Hexagonal La2TaNbN4 from first principles

La2TaNbN4 was built from Sc2TaNbN4 (P-6m2; itself made from ScTaN2 by substitution) by replacing Sc by La.

How was it computed?
The geometry is from PBE (VASP, 520 eV cutoff) under symmetry constraints. Values from the machine-learned potential PET-OMat-S follow a separate relaxation.

Computing times, on virtual CPUs of a shared server
Method | k-points | One run
PBE (VASP) | 13×13×4 | 5.3 min on 1 CPU
TPSS (VASP) | 13×13×4 | 35 min on 4 CPUs
PET-OMat-S | n/a | under 1 s on 1 CPU
One run is the wall time to compute the 8-atom cell from scratch, at fixed geometry with those k-points, plus any analysis of its bands, orbitals and charges, which differs between methods.

The density of states is a broadened average over interpolated bands, and can be 20% or more from the value at the Fermi level itself.

Where are the atoms?
The crystal is hexagonal (P-6m2). Its primitive cell in extended XYZ format, in Å:
8
Lattice="3.2477 0 0 -1.6238 2.8126 0 0 0 11.7946" pbc="T T T"
N 1.624 0.938 10.554
N 0 1.875 7.147
N 0 1.875 4.648
N 1.624 0.938 1.241
La 0 0 2.952
La 0 0 8.843
Nb 1.624 0.938 5.897
Ta 0 1.875 0

What does the calculation predict?
Property | PBE | PET-OMat-S
Formation energy (eV/atom) | −1.204 | −1.238
Volume per atom (Å³) | 13.47 | 13.56
Bulk modulus (GPa) | n/a | 205
Density of states at E_F (states/eV per atom) | 0.15 | n/a

It has no band gap in PBE.

What is known of its stability?
At 0 K, PET-OMat-S finds no imaginary vibration in a supercell of 32 atoms.